Relaxed structures: Ga8PAs7

Shear strain was applied to Ga8PAs7 between [001] and [010]. The strain is the decrease of the right angle between them, in hundredths of a radian. Indices refer to the conventional cell of the ordered crystal (Cm). On the cubic axes of the simpler crystal in which P and As aren't told apart, [001] is of the type <211> and [010] is of the type <110>. Only the atoms relaxed in the strained cells.

Ga8PAs7 (Cm), relaxed in PBE (VASP):
{"group": "Cm", "cell": {"a": 13.404, "b": 4.044, "c": 14.001, "beta": 100.05}, "sites": [["As", "2a", 0.0616, 0, 0.8406], ["As", "2a", 0.0627, 0.5, 0.0938], ["As", "2a", 0.0637, 0, 0.3471], ["As", "2a", 0.311, 0, 0.7166], ["As", "2a", 0.3121, 0.5, 0.9681], ["As", "2a", 0.3132, 0, 0.2193], ["As", "2a", 0.3137, 0.5, 0.4711], ["Ga", "2a", 0, 0, 0.9986], ["Ga", "2a", 0.0002, 0.5, 0.7446], ["Ga", "2a", 0.0011, 0.5, 0.2518], ["Ga", "2a", 0.0026, 0, 0.5056], ["Ga", "2a", 0.2439, 0.5, 0.6243], ["Ga", "2a", 0.2498, 0, 0.8736], ["Ga", "2a", 0.2506, 0.5, 0.1251], ["Ga", "2a", 0.2518, 0, 0.3764], ["P", "2a", 0.0619, 0.5, 0.5935]]}

Ga8PAs7 (Cm), +1.8% shear strain between [001] and [010], relaxed in PBE (VASP):
16
Lattice="1.1508 -2.0113 6.5991 1.1872 2.0323 6.5991 -14.001 -0.126 -0.0001" pbc="T T T"
As -6.97 -0.067 2.459
As -0.008 -0.007 2.479
Ga -11.666 -0.1 3.292
Ga -4.662 -0.037 3.38
As -11.665 -0.111 5.772
P -4.667 -0.044 5.782
Ga 1.131 -2.007 6.599
Ga -9.309 -0.078 6.584
Ga -2.408 -0.018 6.596
As -9.324 -0.089 9.064
As -2.357 -0.027 9.094
Ga -6.982 -0.056 9.874
Ga -0.015 0.004 9.901
As -6.952 -0.067 12.358
As -0.038 -0.008 12.385
Ga -4.59 -0.034 13.164

Ga8PAs7 (Cm), +3.6% shear strain between [001] and [010], relaxed in PBE (VASP):
16
Lattice="1.1326 -2.0008 6.5991 1.2054 2.0428 6.5991 -14.001 -0.252 -0.0001" pbc="T T T"
As -6.97 -0.135 2.459
As -0.007 -0.013 2.479
Ga -11.667 -0.199 3.292
Ga -4.662 -0.074 3.38
As -11.665 -0.221 5.772
P -4.666 -0.089 5.782
Ga -5.796 -2.112 6.565
Ga 1.112 -1.991 6.599
Ga -9.309 -0.155 6.584
Ga -2.408 -0.037 6.597
As -9.324 -0.178 9.063
As -2.357 -0.054 9.094
Ga -6.983 -0.112 9.874
Ga -0.015 0.008 9.902
As -6.952 -0.134 12.357
As -0.038 -0.016 12.385

Ga8PAs7 (Cm), +5.4% shear strain between [001] and [010], relaxed in PBE (VASP):
16
Lattice="1.1144 -1.9902 6.5991 1.2236 2.0534 6.5991 -14.001 -0.378 -0.0001" pbc="T T T"
As -6.969 -0.201 2.458
As -0.007 -0.02 2.479
Ga -11.667 -0.297 3.292
Ga -4.662 -0.111 3.38
As -11.664 -0.333 5.771
P -4.666 -0.134 5.781
Ga -5.815 -2.157 6.565
Ga 1.094 -1.976 6.599
Ga -9.31 -0.232 6.584
Ga -2.409 -0.057 6.597
As -9.323 -0.267 9.063
As -2.357 -0.082 9.094
Ga -6.983 -0.167 9.875
Ga -0.016 0.012 9.902
As -6.952 -0.2 12.357
As -0.037 -0.025 12.385
